Relaxed structures: CdHgZnTe3

In CdHgZnTe3, every Cd atom was replaced by Mg, Sn or Pb. Each began in the structure of CdHgZnTe3, and the atoms and the lattice relaxed within its symmetry.

MgHgZnTe3 (P3m1), relaxed in PBE (Quantum ESPRESSO):
{"group": "P3m1", "cell": {"a": 4.559, "c": 11.213}, "sites": [["Hg", "1b", "1/3", "2/3", 0.3254], ["Mg", "1c", "2/3", "1/3", 0.6736], ["Te", "1a", 0, 0, 0.7589], ["Te", "1b", "1/3", "2/3", 0.0705], ["Te", "1c", "2/3", "1/3", 0.4226], ["Zn", "1a", 0, 0, 0.9989]]}

MgHgZnTe3 (P3m1), held on the lattice of CdHgZnTe3, relaxed in PBE (Quantum ESPRESSO):
{"group": "P3m1", "cell": {"a": 4.58, "c": 11.269}, "sites": [["Hg", "1b", "1/3", "2/3", 0.3256], ["Mg", "1c", "2/3", "1/3", 0.6736], ["Te", "1a", 0, 0, 0.7589], ["Te", "1b", "1/3", "2/3", 0.0707], ["Te", "1c", "2/3", "1/3", 0.4224], ["Zn", "1a", 0, 0, 0.9988]]}
